Relaxed structures: InSiO3

A uniaxial stress strained InSiO3 along [1-100]. Positive strain is tensile. Indices refer to the conventional cell of the ordered crystal (P-31m). The atoms and the rest of the lattice relaxed, so that the only stress is the imposed one.

InSiO3 (P-31m), relaxed in HSE06 (VASP):
{"group": "P-31m", "cell": {"a": 5.202, "c": 5.764}, "sites": [["In", "2c", "1/3", "2/3", 0], ["O", "6k", 0, 0.3017, 0.2035], ["Si", "2e", 0, 0, 0.2975]]}

InSiO3 (P-31m), -1% uniaxial strain along [1-100], relaxed in HSE06 (VASP):
{"group": "C2/m", "cell": {"a": 5.219, "b": 8.92, "c": 5.781, "beta": 90.15}, "sites": [["In", "4g", 0, 0.333, 0], ["O", "4i", 0.2, 0.5, 0.2034], ["O", "8j", 0.1524, 0.1514, 0.2041], ["Si", "4i", 0.0006, 0, 0.2981]]}

InSiO3 (P-31m), -1% uniaxial strain along [1-100], relaxed in PBEsol (VASP):
{"group": "C2/m", "cell": {"a": 5.232, "b": 8.943, "c": 5.781, "beta": 90.14}, "sites": [["In", "4g", 0, 0.333, 0], ["O", "4i", 0.1979, 0.5, 0.2054], ["O", "8j", 0.1536, 0.1525, 0.206], ["Si", "4i", 0.0007, 0, 0.2978]]}

InSiO3 (P-31m), -1% uniaxial strain along [1-100], relaxed in r2SCAN (VASP):
{"group": "C2/m", "cell": {"a": 5.223, "b": 8.928, "c": 5.786, "beta": 90.15}, "sites": [["In", "4g", 0, 0.333, 0], ["O", "4i", 0.1998, 0.5, 0.2045], ["O", "8j", 0.1527, 0.1516, 0.2053], ["Si", "4i", 0.0007, 0, 0.299]]}

InSiO3 (P-31m), -2% uniaxial strain along [1-100], relaxed in HSE06 (VASP):
{"group": "C2/m", "cell": {"a": 5.234, "b": 8.83, "c": 5.799, "beta": 90.3}, "sites": [["In", "4g", 0, 0.3326, 0], ["O", "4i", 0.2019, 0.5, 0.2031], ["O", "8j", 0.154, 0.152, 0.2048], ["Si", "4i", 0.0013, 0, 0.2988]]}

InSiO3 (P-31m), -2% uniaxial strain along [1-100], relaxed in PBEsol (VASP):
{"group": "C2/m", "cell": {"a": 5.248, "b": 8.853, "c": 5.799, "beta": 90.28}, "sites": [["In", "4g", 0, 0.3327, 0], ["O", "4i", 0.1998, 0.5, 0.2052], ["O", "8j", 0.1553, 0.1531, 0.2067], ["Si", "4i", 0.0014, 0, 0.2985]]}

InSiO3 (P-31m), -2% uniaxial strain along [1-100], relaxed in r2SCAN (VASP):
{"group": "C2/m", "cell": {"a": 5.239, "b": 8.838, "c": 5.804, "beta": 90.29}, "sites": [["In", "4g", 0, 0.3326, 0], ["O", "4i", 0.2017, 0.5, 0.2043], ["O", "8j", 0.1543, 0.1522, 0.206], ["Si", "4i", 0.0014, 0, 0.2996]]}

InSiO3 (P-31m), -3% uniaxial strain along [1-100], relaxed in HSE06 (VASP):
{"group": "C2/m", "cell": {"a": 5.25, "b": 8.74, "c": 5.817, "beta": 90.43}, "sites": [["In", "4g", 0, 0.3322, 0], ["O", "4i", 0.2038, 0.5, 0.2028], ["O", "8j", 0.1558, 0.1526, 0.2056], ["Si", "4i", 0.0021, 0, 0.2994]]}

InSiO3 (P-31m), -3% uniaxial strain along [1-100], relaxed in PBEsol (VASP):
{"group": "C2/m", "cell": {"a": 5.264, "b": 8.763, "c": 5.819, "beta": 90.41}, "sites": [["In", "4g", 0, 0.3323, 0], ["O", "4i", 0.2018, 0.5, 0.2049], ["O", "8j", 0.1571, 0.1537, 0.2075], ["Si", "4i", 0.0022, 0, 0.2992]]}

InSiO3 (P-31m), -3% uniaxial strain along [1-100], relaxed in r2SCAN (VASP):
{"group": "C2/m", "cell": {"a": 5.255, "b": 8.748, "c": 5.823, "beta": 90.42}, "sites": [["In", "4g", 0, 0.3323, 0], ["O", "4i", 0.2037, 0.5, 0.204], ["O", "8j", 0.1562, 0.1528, 0.2068], ["Si", "4i", 0.0023, 0, 0.3002]]}

InSiO3 (P-31m), -3% uniaxial strain along [1-100], other dimensions held, relaxed in HSE06 (VASP):
{"group": "C2/m", "cell": {"a": 5.202, "b": 8.74, "c": 5.763, "beta": 90.0}, "sites": [["In", "4g", 0, 0.3326, 0], ["O", "4i", 0.2006, 0.5, 0.2053], ["O", "8j", 0.1547, 0.1529, 0.2066], ["Si", "4i", 0.0007, 0, 0.3002]]}

InSiO3 (P-31m), -3% uniaxial strain along [1-100], other dimensions held, relaxed in PBEsol (VASP):
{"group": "C2/m", "cell": {"a": 5.216, "b": 8.763, "c": 5.763, "beta": 90.0}, "sites": [["In", "4g", 0, 0.3327, 0], ["O", "4i", 0.1985, 0.5, 0.2075], ["O", "8j", 0.1561, 0.154, 0.2086], ["Si", "4i", 0.0007, 0, 0.2999]]}

InSiO3 (P-31m), -3% uniaxial strain along [1-100], other dimensions held, relaxed in r2SCAN (VASP):
{"group": "C2/m", "cell": {"a": 5.207, "b": 8.748, "c": 5.768, "beta": 90.0}, "sites": [["In", "4g", 0, 0.3327, 0], ["O", "4i", 0.2005, 0.5, 0.2065], ["O", "8j", 0.1551, 0.1531, 0.2079], ["Si", "4i", 0.0008, 0, 0.301]]}
